Relaxed structures: BiSbN2Cl2

Hydrostatic pressure was applied to BiSbN2Cl2. The atoms and the lattice relaxed at each pressure.

BiSbN2Cl2 (Cmmm), unstable to distortion according to a learned potential, relaxed in PBE (VASP):
{"group": "Cmmm", "cell": {"a": 7.286, "b": 10.213, "c": 3.262}, "sites": [["Bi", "2c", 0, 0.5, 0.5], ["Cl", "4i", 0, 0.2691, 0], ["N", "4h", 0.1825, 0, 0.5], ["Sb", "2a", 0, 0, 0]]}

BiSbN2Cl2 (Cmmm), at 1.5 GPa, relaxed in PBE (VASP):
{"group": "Cmmm", "cell": {"a": 7.234, "b": 10.122, "c": 3.244}, "sites": [["Bi", "2c", 0, 0.5, 0.5], ["Cl", "4i", 0, 0.2669, 0], ["N", "4h", 0.1831, 0, 0.5], ["Sb", "2a", 0, 0, 0]]}

BiSbN2Cl2 (Cmmm), at 3 GPa, relaxed in PBE (VASP):
{"group": "Cmmm", "cell": {"a": 7.191, "b": 10.047, "c": 3.228}, "sites": [["Bi", "2c", 0, 0.5, 0.5], ["Cl", "4i", 0, 0.2655, 0], ["N", "4h", 0.1836, 0, 0.5], ["Sb", "2a", 0, 0, 0]]}

BiSbN2Cl2 (Cmmm), at 4.5 GPa, relaxed in PBE (VASP):
{"group": "Cmmm", "cell": {"a": 7.153, "b": 9.981, "c": 3.213}, "sites": [["Bi", "2c", 0, 0.5, 0.5], ["Cl", "4i", 0, 0.2646, 0], ["N", "4h", 0.184, 0, 0.5], ["Sb", "2a", 0, 0, 0]]}
